Relaxed structures: Ca3PdGa3Ge2

In Ca3PdGa3Ge2, one Ge atom in 6 was replaced by Al, Si or Sn. All runs used one cell of 27 atoms, in which the atoms and the lattice relaxed.

Ca3PdGa3Ge2 (P31m), relaxed in r2SCAN (our DFT code):
{"group": "P31m", "cell": {"a": 6.94, "c": 4.368}, "sites": [["Ca", "3c", 0, 0.5778, 0.0001], ["Ga", "3c", 0, 0.2339, 0.5], ["Ge", "2b", "1/3", "2/3", 0.4999], ["Pd", "1a", 0, 0, 0.9999]]}

Ca3PdGa3Ge2 (P31m), relaxed in PBEsol (our DFT code):
{"group": "P31m", "cell": {"a": 6.89, "c": 4.329}, "sites": [["Ca", "3c", 0, 0.423, 0.9999], ["Ga", "3c", 0, 0.7658, 0.5], ["Ge", "2b", "1/3", "2/3", 0.5001], ["Pd", "1a", 0, 0, 0.0002]]}

Ca3PdGa3Ge2 (P31m), relaxed in SOGGA (VASP):
{"group": "P31m", "cell": {"a": 6.862, "c": 4.325}, "sites": [["Ca", "3c", 0, 0.5763, 0.0001], ["Ga", "3c", 0, 0.2339, 0.5001], ["Ge", "2b", "1/3", "2/3", 0.4999], ["Pd", "1a", 0, 0, 0.9999]]}

Ca3PdGa3Ge2 (P31m), relaxed in HSE06 (our DFT code):
{"group": "P31m", "cell": {"a": 6.96, "c": 4.389}, "sites": [["Ca", "3c", 0, 0.5772, 0.0001], ["Ga", "3c", 0, 0.2341, 0.5], ["Ge", "2b", "1/3", "2/3", 0.4999], ["Pd", "1a", 0, 0, 0.9999]]}

Al substituting for Ge in Ca3PdGa3Ge2 (P31m), 1 in 6, relaxed in r2SCAN (our DFT code):
{"group": "R3", "cell": {"a": 12.041, "c": 13.181}, "sites": [["Al", "3a", 0, 0, 0.1672], ["Ca", "9b", 0.191, 0.7206, 0.0046], ["Ca", "9b", 0.1915, 0.7202, 0.6628], ["Ca", "9b", 0.1922, 0.7181, 0.3327], ["Ga", "9b", 0.0741, 0.2556, 0.4999], ["Ga", "9b", 0.0763, 0.2493, 0.1677], ["Ga", "9b", 0.0775, 0.4889, 0.499], ["Ge", "3a", 0, 0, 0.5002], ["Ge", "3a", 0, 0, 0.8327], ["Ge", "9b", 0.0028, 0.6679, 0.8334], ["Pd", "9b", 0.0001, 0.3322, 0.6666]]}

Al substituting for Ge in Ca3PdGa3Ge2 (P31m), 1 in 6, relaxed in PBEsol (our DFT code):
{"group": "R3", "cell": {"a": 11.959, "c": 13.042}, "sites": [["Al", "3a", 0, 0, 0.1672], ["Ca", "9b", 0.1906, 0.7199, 0.0038], ["Ca", "9b", 0.1908, 0.7194, 0.6633], ["Ca", "9b", 0.1922, 0.7178, 0.3329], ["Ga", "9b", 0.075, 0.2551, 0.4999], ["Ga", "9b", 0.0765, 0.2507, 0.1674], ["Ga", "9b", 0.0779, 0.4893, 0.4993], ["Ge", "3a", 0, 0, 0.4996], ["Ge", "3a", 0, 0, 0.8334], ["Ge", "9b", 0.0019, 0.6673, 0.8334], ["Pd", "9b", 0.0003, 0.3326, 0.6667]]}

Al substituting for Ge in Ca3PdGa3Ge2 (P31m), 1 in 6, relaxed in SOGGA (VASP):
{"group": "R3", "cell": {"a": 11.913, "c": 13.023}, "sites": [["Al", "3a", 0, 0, 0.5005], ["Ca", "9b", 0.1903, 0.7194, 0.3369], ["Ca", "9b", 0.1905, 0.7189, 0.9968], ["Ca", "9b", 0.192, 0.1413, 0.9996], ["Ga", "9b", 0.0751, 0.2552, 0.8332], ["Ga", "9b", 0.0764, 0.2515, 0.5007], ["Ga", "9b", 0.0779, 0.4891, 0.8328], ["Ge", "3a", 0, 0, 0.1668], ["Ge", "3a", 0, 0, 0.8328], ["Ge", "9b", 0.0018, 0.6672, 0.1667], ["Pd", "9b", 0.0003, 0.3327, 0]]}

Al substituting for Ge in Ca3PdGa3Ge2 (P31m), 1 in 6, relaxed in HSE06 (our DFT code):
{"group": "R3", "cell": {"a": 12.075, "c": 13.249}, "sites": [["Al", "3a", 0, 0, 0.5006], ["Ca", "9b", 0.1909, 0.7204, 0.3376], ["Ca", "9b", 0.1912, 0.7196, 0.9964], ["Ca", "9b", 0.1921, 0.7178, 0.666], ["Ga", "9b", 0.0744, 0.2554, 0.8332], ["Ga", "9b", 0.0762, 0.2498, 0.501], ["Ga", "9b", 0.0778, 0.2552, 0.1658], ["Ge", "3a", 0, 0, 0.1662], ["Ge", "3a", 0, 0, 0.8333], ["Ge", "9b", 0.0023, 0.6677, 0.1667], ["Pd", "9b", 0.0004, 0.3324, 0]]}

Si substituting for Ge in Ca3PdGa3Ge2 (P31m), 1 in 6, relaxed in r2SCAN (our DFT code):
{"group": "R3", "cell": {"a": 12.001, "c": 13.106}, "sites": [["Ca", "9b", 0.1922, 0.1405, 0.3328], ["Ca", "9b", 0.1923, 0.7185, 0.6664], ["Ca", "9b", 0.1927, 0.1407, 0.6674], ["Ga", "9b", 0.0765, 0.2503, 0.5004], ["Ga", "9b", 0.0771, 0.4885, 0.833], ["Ga", "9b", 0.0774, 0.4882, 0.4999], ["Ge", "3a", 0, 0, 0.1662], ["Ge", "3a", 0, 0, 0.8337], ["Ge", "9b", 0.0012, 0.6671, 0.1667], ["Pd", "9b", 0.0004, 0.3336, 0.3334], ["Si", "3a", 0, 0, 0.5002]]}

Si substituting for Ge in Ca3PdGa3Ge2 (P31m), 1 in 6, relaxed in PBEsol (our DFT code):
{"group": "R3", "cell": {"a": 11.913, "c": 12.984}, "sites": [["Ca", "9b", 0.1919, 0.1408, 0.3331], ["Ca", "9b", 0.1921, 0.7181, 0.6664], ["Ca", "9b", 0.1922, 0.1409, 0.667], ["Ga", "9b", 0.0766, 0.2507, 0.5003], ["Ga", "9b", 0.0775, 0.4891, 0.8331], ["Ga", "9b", 0.0776, 0.2556, 0.8333], ["Ge", "3a", 0, 0, 0.1663], ["Ge", "3a", 0, 0, 0.8336], ["Ge", "9b", 0.0007, 0.6669, 0.1667], ["Pd", "9b", 0.0004, 0.3335, 0.3334], ["Si", "3a", 0, 0, 0.5001]]}

Si substituting for Ge in Ca3PdGa3Ge2 (P31m), 1 in 6, relaxed in SOGGA (VASP):
{"group": "R3", "cell": {"a": 11.863, "c": 12.973}, "sites": [["Ca", "9b", 0.1916, 0.1411, 0.9998], ["Ca", "9b", 0.1918, 0.7176, 0.3331], ["Ca", "9b", 0.192, 0.1411, 0.3337], ["Ga", "9b", 0.0763, 0.2508, 0.1669], ["Ga", "9b", 0.0774, 0.4889, 0.4997], ["Ga", "9b", 0.0775, 0.2558, 0.5], ["Ge", "3a", 0, 0, 0.5003], ["Ge", "3a", 0, 0, 0.833], ["Ge", "9b", 0.0007, 0.6669, 0.8334], ["Pd", "9b", 0.0004, 0.3334, 0], ["Si", "3a", 0, 0, 0.1668]]}

Si substituting for Ge in Ca3PdGa3Ge2 (P31m), 1 in 6, relaxed in HSE06 (our DFT code):
{"group": "R3", "cell": {"a": 12.032, "c": 13.163}, "sites": [["Ca", "9b", 0.1919, 0.1406, 0.9998], ["Ca", "9b", 0.1921, 0.7182, 0.3331], ["Ca", "9b", 0.1923, 0.1408, 0.3337], ["Ga", "9b", 0.0766, 0.2506, 0.1671], ["Ga", "9b", 0.0773, 0.4888, 0.4997], ["Ga", "9b", 0.0775, 0.4884, 0.1665], ["Ge", "3a", 0, 0, 0.5003], ["Ge", "3a", 0, 0, 0.833], ["Ge", "9b", 0.001, 0.667, 0.8334], ["Pd", "9b", 0.0004, 0.3336, 0], ["Si", "3a", 0, 0, 0.1668]]}

Sn substituting for Ge in Ca3PdGa3Ge2 (P31m), 1 in 6, relaxed in r2SCAN (our DFT code):
{"group": "R3", "cell": {"a": 12.103, "c": 13.185}, "sites": [["Ca", "9b", 0.1909, 0.7206, 0.6621], ["Ca", "9b", 0.1911, 0.7206, 0.0039], ["Ca", "9b", 0.1923, 0.1405, 0.6671], ["Ga", "9b", 0.0708, 0.4843, 0.8335], ["Ga", "9b", 0.0778, 0.2554, 0.833], ["Ga", "9b", 0.0781, 0.2544, 0.5002], ["Ge", "3a", 0, 0, 0.5006], ["Ge", "3a", 0, 0, 0.8328], ["Ge", "9b", 0.0017, 0.6667, 0.8333], ["Pd", "9b", 0.0003, 0.332, 0.6668], ["Sn", "3a", 0, 0, 0.1664]]}

Sn substituting for Ge in Ca3PdGa3Ge2 (P31m), 1 in 6, relaxed in PBEsol (our DFT code):
{"group": "R3", "cell": {"a": 12.013, "c": 13.062}, "sites": [["Ca", "9b", 0.1906, 0.72, 0.6623], ["Ca", "9b", 0.1908, 0.7199, 0.0038], ["Ca", "9b", 0.192, 0.1408, 0.667], ["Ga", "9b", 0.0709, 0.4846, 0.8336], ["Ga", "9b", 0.0778, 0.2553, 0.8332], ["Ga", "9b", 0.0786, 0.2546, 0.5001], ["Ge", "3a", 0, 0, 0.5006], ["Ge", "3a", 0, 0, 0.8329], ["Ge", "9b", 0.0019, 0.6668, 0.8333], ["Pd", "9b", 0.0002, 0.332, 0.6668], ["Sn", "3a", 0, 0, 0.1664]]}

Sn substituting for Ge in Ca3PdGa3Ge2 (P31m), 1 in 6, relaxed in SOGGA (VASP):
{"group": "R3", "cell": {"a": 11.963, "c": 13.047}, "sites": [["Ca", "9b", 0.1904, 0.7194, 0.6623], ["Ca", "9b", 0.1906, 0.7195, 0.0038], ["Ca", "9b", 0.1918, 0.141, 0.667], ["Ga", "9b", 0.0707, 0.4845, 0.8336], ["Ga", "9b", 0.0776, 0.2555, 0.8332], ["Ga", "9b", 0.0785, 0.4905, 0.1667], ["Ge", "3a", 0, 0, 0.5005], ["Ge", "3a", 0, 0, 0.8329], ["Ge", "9b", 0.002, 0.6669, 0.8333], ["Pd", "9b", 0.0002, 0.332, 0.6668], ["Sn", "3a", 0, 0, 0.1664]]}

Sn substituting for Ge in Ca3PdGa3Ge2 (P31m), 1 in 6, relaxed in HSE06 (our DFT code):
{"group": "R3", "cell": {"a": 12.135, "c": 13.246}, "sites": [["Ca", "9b", 0.1907, 0.7201, 0.6624], ["Ca", "9b", 0.191, 0.7201, 0.0037], ["Ca", "9b", 0.1921, 0.1405, 0.6671], ["Ga", "9b", 0.0708, 0.4843, 0.8334], ["Ga", "9b", 0.0779, 0.2553, 0.833], ["Ga", "9b", 0.0782, 0.2544, 0.5004], ["Ge", "3a", 0, 0, 0.5005], ["Ge", "3a", 0, 0, 0.8329], ["Ge", "9b", 0, 0.6681, 0.1667], ["Pd", "9b", 0.0004, 0.3321, 0.6668], ["Sn", "3a", 0, 0, 0.1664]]}
